Crystal record: LiSe2O2Cl (Imm2)

LiSe2O2Cl was derived from KS2O2Cl (Imm2; itself made from KO4Cl by substitution) by replacing K by Li, then replacing S by Se.

VASP relaxed the cell in PBE+D3(BJ), with PBE PAW potentials (Li_sv, O, Cl, Se), a 520 eV cutoff, Gaussian smearing of 0.02 eV. That geometry also served for the hybrid HSE06@PBE (GPAW) and r2SCAN+D3(BJ) (GPAW).

Computing times, on virtual CPUs of a shared server
Method | k-points | One run
PBE+D3(BJ) (VASP) | 6×6×6 | not given
r2SCAN+D3(BJ) (GPAW) | 6×6×6 | 6.4 min on 2 CPUs
HSE06@PBE (GPAW) | 4×4×4 | 4.1 min on 2 CPUs
One run is the wall time to compute the 6-atom cell from scratch, at fixed geometry with those k-points, plus any analysis of its bands, orbitals and charges, which differs between methods.

A machine-learned potential finds that this structure, once disturbed, distorts and gains at least 465 meV per atom. In PBE+D3(BJ), the conduction edge lies off the points of symmetry and was only roughly located, which at times puts the electron mass 10% or more off.

Orthorhombic, Imm2 (No. 44), with a = 5.148 Å, b = 8.711 Å, c = 5.821 Å
O 4c (0.268, 0, 0.812)
Se 4d (0, 0.294, 0.692)
Cl 2b (0, 1/2, 0.473)
Li 2b (0, 1/2, 0.019)

Band gap (eV): PBE+D3(BJ) gives 0.61, HSE06@PBE gives 1.69, r2SCAN+D3(BJ) gives 0.89
Formation energy (eV/atom): PBE+D3(BJ) gives 0.222
Volume per atom (Å³): PBE+D3(BJ) gives 21.75
Harmonic-mean electron mass (m_e): PBE+D3(BJ) gives 1.556, r2SCAN+D3(BJ) gives 1.604

In PBE+D3(BJ) the gap is indirect; the valence edge is mainly Se p; the conduction edge is mainly Se p. In Quantum ESPRESSO, PBE+D3(BJ) gives a band gap of 0.70 eV. The machine-learned potential MACE-MPA-0+D3(BJ) has no result, as it relaxes the parent to another structure.

At 0 K, PBE+D3(BJ) finds it unstable, with imaginary vibration at the zone centre (down to 59i cm⁻¹). In PBE+D3(BJ) it is unstable against its elements.